Relaxed structures: Y4RuPt3

In Y4RuPt3, one Y atom in 16 (14-fold site) was replaced by La or Hf. All runs used one cell of 32 atoms, in which the atoms and the lattice relaxed.

Y4RuPt3 (P4/mmm), relaxed in r2SCAN:
{"group": "P4/mmm", "cell": {"a": 3.445, "c": 13.948}, "sites": [["Pt", "1d", 0.5, 0.5, 0.5], ["Pt", "2h", 0.5, 0.5, 0.2474], ["Ru", "1c", 0.5, 0.5, 0], ["Y", "2g", 0, 0, 0.1195], ["Y", "2g", 0, 0, 0.3735]]}

Y4RuPt3 (P4/mmm), relaxed in PBEsol:
{"group": "P4/mmm", "cell": {"a": 3.41, "c": 13.838}, "sites": [["Pt", "1d", 0.5, 0.5, 0.5], ["Pt", "2h", 0.5, 0.5, 0.2472], ["Ru", "1c", 0.5, 0.5, 0], ["Y", "2g", 0, 0, 0.1195], ["Y", "2g", 0, 0, 0.3734]]}

Y4RuPt3 (P4/mmm), relaxed in HSE06:
{"group": "P4/mmm", "cell": {"a": 3.441, "c": 13.953}, "sites": [["Pt", "1d", 0.5, 0.5, 0.5], ["Pt", "2h", 0.5, 0.5, 0.2464], ["Ru", "1c", 0.5, 0.5, 0], ["Y", "2g", 0, 0, 0.1186], ["Y", "2g", 0, 0, 0.3732]]}

La substituting for Y (14-fold site) in Y4RuPt3 (P4/mmm), 1 in 16, relaxed in r2SCAN:
{"group": "I4mm", "cell": {"a": 6.916, "c": 27.95}, "sites": [["La", "2a", 0, 0, 0.9405], ["Pt", "8c", 0.2423, 0.2423, 0.3746], ["Pt", "8c", 0.2453, 0.2453, 0.7495], ["Pt", "8c", 0.2485, 0.2485, 0.1243], ["Ru", "8c", 0.2495, 0.2495, 0.501], ["Y", "2a", 0, 0, 0.0618], ["Y", "2a", 0, 0, 0.1879], ["Y", "2a", 0, 0, 0.312], ["Y", "2a", 0, 0, 0.4407], ["Y", "2a", 0, 0, 0.5602], ["Y", "2a", 0, 0, 0.6862], ["Y", "2a", 0, 0, 0.8132], ["Y", "4b", 0, 0.5, 0.0605], ["Y", "4b", 0, 0.5, 0.1869], ["Y", "4b", 0, 0.5, 0.3125], ["Y", "4b", 0, 0.5, 0.44]]}

La substituting for Y (14-fold site) in Y4RuPt3 (P4/mmm), 1 in 16, relaxed in PBEsol:
{"group": "I4mm", "cell": {"a": 6.846, "c": 27.702}, "sites": [["La", "2a", 0, 0, 0.9405], ["Pt", "8c", 0.2426, 0.2426, 0.3748], ["Pt", "8c", 0.2453, 0.2453, 0.7496], ["Pt", "8c", 0.2485, 0.2485, 0.1242], ["Ru", "8c", 0.2499, 0.2499, 0.5008], ["Y", "2a", 0, 0, 0.0616], ["Y", "2a", 0, 0, 0.1878], ["Y", "2a", 0, 0, 0.312], ["Y", "2a", 0, 0, 0.4407], ["Y", "2a", 0, 0, 0.5602], ["Y", "2a", 0, 0, 0.6861], ["Y", "2a", 0, 0, 0.8134], ["Y", "4b", 0, 0.5, 0.0604], ["Y", "4b", 0, 0.5, 0.1869], ["Y", "4b", 0, 0.5, 0.3126], ["Y", "4b", 0, 0.5, 0.4399]]}

La substituting for Y (14-fold site) in Y4RuPt3 (P4/mmm), 1 in 16, relaxed in HSE06:
{"group": "I4mm", "cell": {"a": 6.91, "c": 27.94}, "sites": [["La", "2a", 0, 0, 0.9403], ["Pt", "8c", 0.2419, 0.2419, 0.3751], ["Pt", "8c", 0.2448, 0.2448, 0.7495], ["Pt", "8c", 0.2482, 0.2482, 0.1238], ["Ru", "8c", 0.2492, 0.2492, 0.5011], ["Y", "2a", 0, 0, 0.0612], ["Y", "2a", 0, 0, 0.1878], ["Y", "2a", 0, 0, 0.3121], ["Y", "2a", 0, 0, 0.4412], ["Y", "2a", 0, 0, 0.5598], ["Y", "2a", 0, 0, 0.686], ["Y", "2a", 0, 0, 0.8132], ["Y", "4b", 0, 0.5, 0.0601], ["Y", "4b", 0, 0.5, 0.1869], ["Y", "4b", 0, 0.5, 0.3126], ["Y", "4b", 0, 0.5, 0.4406]]}

Hf substituting for Y (14-fold site) in Y4RuPt3 (P4/mmm), 1 in 16, relaxed in r2SCAN:
{"group": "I4mm", "cell": {"a": 6.864, "c": 27.887}, "sites": [["Hf", "2a", 0, 0, 0.9439], ["Pt", "8c", 0.2351, 0.2351, 0.8791], ["Pt", "8c", 0.2424, 0.2424, 0.2505], ["Pt", "8c", 0.2451, 0.2451, 0.623], ["Ru", "8c", 0.2418, 0.2418, 0.9974], ["Y", "2a", 0, 0, 0.0606], ["Y", "2a", 0, 0, 0.1857], ["Y", "2a", 0, 0, 0.3151], ["Y", "2a", 0, 0, 0.4381], ["Y", "2a", 0, 0, 0.5579], ["Y", "2a", 0, 0, 0.6877], ["Y", "2a", 0, 0, 0.8123], ["Y", "4b", 0, 0.5, 0.0591], ["Y", "4b", 0, 0.5, 0.1868], ["Y", "4b", 0, 0.5, 0.3139], ["Y", "4b", 0, 0.5, 0.4397]]}

Hf substituting for Y (14-fold site) in Y4RuPt3 (P4/mmm), 1 in 16, relaxed in PBEsol:
{"group": "I4mm", "cell": {"a": 6.797, "c": 27.659}, "sites": [["Hf", "2a", 0, 0, 0.9437], ["Pt", "8c", 0.2349, 0.2349, 0.879], ["Pt", "8c", 0.2414, 0.2414, 0.2504], ["Pt", "8c", 0.2444, 0.2444, 0.6229], ["Ru", "8c", 0.2421, 0.2421, 0.9976], ["Y", "2a", 0, 0, 0.0607], ["Y", "2a", 0, 0, 0.1854], ["Y", "2a", 0, 0, 0.3154], ["Y", "2a", 0, 0, 0.438], ["Y", "2a", 0, 0, 0.5579], ["Y", "2a", 0, 0, 0.6879], ["Y", "2a", 0, 0, 0.812], ["Y", "4b", 0, 0.5, 0.0592], ["Y", "4b", 0, 0.5, 0.1868], ["Y", "4b", 0, 0.5, 0.3139], ["Y", "4b", 0, 0.5, 0.4397]]}

Hf substituting for Y (14-fold site) in Y4RuPt3 (P4/mmm), 1 in 16, relaxed in HSE06:
{"group": "I4mm", "cell": {"a": 6.857, "c": 27.899}, "sites": [["Hf", "2a", 0, 0, 0.9445], ["Pt", "8c", 0.2353, 0.2353, 0.8796], ["Pt", "8c", 0.2423, 0.2423, 0.2504], ["Pt", "8c", 0.2451, 0.2451, 0.6224], ["Ru", "8c", 0.2421, 0.2421, 0.9976], ["Y", "2a", 0, 0, 0.0602], ["Y", "2a", 0, 0, 0.1856], ["Y", "2a", 0, 0, 0.315], ["Y", "2a", 0, 0, 0.4386], ["Y", "2a", 0, 0, 0.5576], ["Y", "2a", 0, 0, 0.6875], ["Y", "2a", 0, 0, 0.8125], ["Y", "4b", 0, 0.5, 0.0586], ["Y", "4b", 0, 0.5, 0.1866], ["Y", "4b", 0, 0.5, 0.3139], ["Y", "4b", 0, 0.5, 0.4401]]}
